Relaxed structures: ZrGe2

A uniaxial stress strained ZrGe2 along [100]. Positive strain is tensile. The atoms and the rest of the lattice relaxed, so that the only stress is the imposed one.

ZrGe2 (Cmcm), +1.2% uniaxial strain along [100], relaxed in PBEsol (GPAW):
{"group": "Cmcm", "cell": {"a": 3.838, "b": 14.824, "c": 3.757}, "sites": [["Ge", "4c", 0, 0.2505, 0.25], ["Ge", "4c", 0, 0.4395, 0.75], ["Zr", "4c", 0, 0.1042, 0.75]]}

ZrGe2 (Cmcm), +2.4% uniaxial strain along [100], relaxed in PBEsol (GPAW):
{"group": "Cmcm", "cell": {"a": 3.883, "b": 14.782, "c": 3.743}, "sites": [["Ge", "4c", 0, 0.2507, 0.75], ["Ge", "4c", 0, 0.4391, 0.25], ["Zr", "4c", 0, 0.1039, 0.25]]}

ZrGe2 (Cmcm), +3.6% uniaxial strain along [100], relaxed in PBEsol (GPAW):
{"group": "Cmcm", "cell": {"a": 3.929, "b": 14.74, "c": 3.729}, "sites": [["Ge", "4c", 0, 0.251, 0.25], ["Ge", "4c", 0, 0.4388, 0.75], ["Zr", "4c", 0, 0.1036, 0.75]]}

ZrGe2 (Cmcm), +3.6% uniaxial strain along [100], other dimensions held, relaxed in PBEsol (GPAW):
{"group": "Cmcm", "cell": {"a": 3.929, "b": 14.875, "c": 3.771}, "sites": [["Ge", "4c", 0, 0.2507, 0.25], ["Ge", "4c", 0, 0.4392, 0.75], ["Zr", "4c", 0, 0.1039, 0.75]]}
